Crystal record: Ti3SiC4 (P-43m)

This crystal was modelled from SiC (F-43m) by replacing 75% of the Si by Sn in an ordered pattern, then replacing Sn by Ti.

The geometry is from PBEsol (Quantum ESPRESSO, 60 Ry cutoff) under symmetry constraints. Values from the machine-learned potential SevenNet-l3i5 follow a separate relaxation.

Computing times, on virtual CPUs of a shared server
Method | k-points | One run
PBEsol (Quantum ESPRESSO) | 8×8×8 | 2.2 min on 4 CPUs
SevenNet-l3i5 | n/a | under 1 s on 1 CPU
One run is the wall time to compute the 8-atom cell from scratch, at fixed geometry with those k-points, plus any analysis of its bands, orbitals and charges, which differs between methods.

The formation energy's elemental references include diamond-cubic C.

The crystal is cubic (P-43m). Its primitive cell in POSCAR format:
Ti3SiC4
1.0
4.6099 0 0
0 4.6099 0
0 0 4.6099
C Ti Si
4 3 1
Direct
0.9897 0.0103 0.0103
0.5103 0.4897 0.0103
0.5103 0.0103 0.4897
0.9897 0.4897 0.4897
0.75 0.75 0.75
0.25 0.25 0.75
0.25 0.75 0.25
0.75 0.25 0.25

Ti has 4 C at 2.03 Å; Si has 4 C at 1.91 Å.

Band gap (eV): PBEsol gives 0.65
Formation energy (eV/atom): PBEsol gives −0.047, SevenNet-l3i5 gives −0.133
Volume per atom (Å³): PBEsol gives 12.25, SevenNet-l3i5 gives 12.65
Bulk modulus (GPa): SevenNet-l3i5 gives 164
Harmonic-mean electron mass (m_e): PBEsol gives 0.763
Harmonic-mean hole mass (m_e): PBEsol gives 1.24

In PBEsol the gap is direct; the valence edge is mainly C p and Ti d; the conduction edge is mainly Ti d and Si s.

At 0 K, SevenNet-l3i5 finds no imaginary vibration in a supercell of 64 atoms.